Relaxed structures: Al5PAs3Sb

In Al5PAs3Sb, one As atom in 12 (site 1 of 3) was replaced by Ge or Sn. All runs used one cell of 40 atoms, in which the atoms and the lattice relaxed.

Ge substituting for As (site 1 of 3) in Al5PAs3Sb (R3m), 1 in 12, relaxed in r2SCAN:
{"group": "R3m", "cell": {"a": 8.084, "c": 50.101}, "sites": [["Al", "3a", 0, 0, 0.0475], ["Al", "3a", 0, 0, 0.2499], ["Al", "3a", 0, 0, 0.4457], ["Al", "3a", 0, 0, 0.6495], ["Al", "3a", 0, 0, 0.856], ["Al", "9b", 0.0021, 0.501, 0.4462], ["Al", "9b", 0.0042, 0.5021, 0.6491], ["Al", "9b", 0.1668, 0.3335, 0.5841], ["Al", "9b", 0.1669, 0.3339, 0.1887], ["Al", "9b", 0.1673, 0.3346, 0.381], ["As", "3a", 0, 0, 0.3971], ["As", "3a", 0, 0, 0.6002], ["As", "9b", 0.0007, 0.5003, 0.3977], ["As", "9b", 0.0011, 0.5005, 0.9986], ["As", "9b", 0.1676, 0.3353, 0.933], ["Ge", "3a", 0, 0, 0.9991], ["P", "3a", 0, 0, 0.2023], ["P", "9b", 0.0006, 0.5003, 0.203], ["Sb", "3a", 0, 0, 0.8028], ["Sb", "9b", 0.1669, 0.3338, 0.1353]]}

Ge substituting for As (site 1 of 3) in Al5PAs3Sb (R3m), 1 in 12, relaxed in PBEsol:
{"group": "R3m", "cell": {"a": 8.071, "c": 50.039}, "sites": [["Al", "3a", 0, 0, 0.1438], ["Al", "3a", 0, 0, 0.3505], ["Al", "3a", 0, 0, 0.5543], ["Al", "3a", 0, 0, 0.7503], ["Al", "3a", 0, 0, 0.9524], ["Al", "9b", 0.0001, 0.5001, 0.7493], ["Al", "9b", 0.0007, 0.5003, 0.1446], ["Al", "9b", 0.0013, 0.5007, 0.9524], ["Al", "9b", 0.1679, 0.3358, 0.887], ["Al", "9b", 0.1689, 0.3377, 0.6843], ["As", "3a", 0, 0, 0.3998], ["As", "3a", 0, 0, 0.603], ["As", "9b", 0.0021, 0.5011, 0.4004], ["As", "9b", 0.167, 0.334, 0.9356], ["As", "9b", 0.1674, 0.3348, 0.3349], ["Ge", "3a", 0, 0, 0.0009], ["P", "3a", 0, 0, 0.7979], ["P", "9b", 0.1671, 0.3341, 0.1304], ["Sb", "3a", 0, 0, 0.1969], ["Sb", "9b", 0.0005, 0.5003, 0.1979]]}

Sn substituting for As (site 1 of 3) in Al5PAs3Sb (R3m), 1 in 12, spin-polarized, relaxed in r2SCAN:
{"group": "R3m", "cell": {"a": 8.118, "c": 50.293}, "sites": [["Al", "3a", 0, 0, 0.1436], ["Al", "3a", 0, 0, 0.3508], ["Al", "3a", 0, 0, 0.5542], ["Al", "3a", 0, 0, 0.7515], ["Al", "3a", 0, 0, 0.9492], ["Al", "9b", 0.0006, 0.5003, 0.9521], ["Al", "9b", 0.0014, 0.5007, 0.145], ["Al", "9b", 0.0111, 0.5055, 0.3521], ["Al", "9b", 0.167, 0.334, 0.0828], ["Al", "9b", 0.1691, 0.3383, 0.8863], ["As", "3a", 0, 0, 0.3999], ["As", "3a", 0, 0, 0.6029], ["As", "9b", 0.0001, 0.5, 0.0013], ["As", "9b", 0.0046, 0.5023, 0.4012], ["As", "9b", 0.1689, 0.3377, 0.9347], ["P", "3a", 0, 0, 0.7988], ["P", "9b", 0.1674, 0.3347, 0.1304], ["Sb", "3a", 0, 0, 0.1963], ["Sb", "9b", 0.0012, 0.5006, 0.1982], ["Sn", "3a", 0, 0, 0.0004]]}

Sn substituting for As (site 1 of 3) in Al5PAs3Sb (R3m), 1 in 12, spin-polarized, relaxed in PBEsol:
{"group": "R3m", "cell": {"a": 8.104, "c": 50.214}, "sites": [["Al", "3a", 0, 0, 0.1433], ["Al", "3a", 0, 0, 0.3508], ["Al", "3a", 0, 0, 0.5543], ["Al", "3a", 0, 0, 0.7518], ["Al", "3a", 0, 0, 0.949], ["Al", "9b", 0.0006, 0.5003, 0.9522], ["Al", "9b", 0.0017, 0.5008, 0.145], ["Al", "9b", 0.0107, 0.5054, 0.3521], ["Al", "9b", 0.167, 0.3341, 0.0828], ["Al", "9b", 0.1695, 0.339, 0.8862], ["As", "3a", 0, 0, 0.3999], ["As", "3a", 0, 0, 0.603], ["As", "9b", 0.0048, 0.5024, 0.4013], ["As", "9b", 0.1667, 0.3334, 0.3347], ["As", "9b", 0.169, 0.338, 0.9347], ["P", "3a", 0, 0, 0.799], ["P", "9b", 0.1675, 0.3349, 0.1304], ["Sb", "3a", 0, 0, 0.1959], ["Sb", "9b", 0.0012, 0.5006, 0.1982], ["Sn", "3a", 0, 0, 0.0004]]}
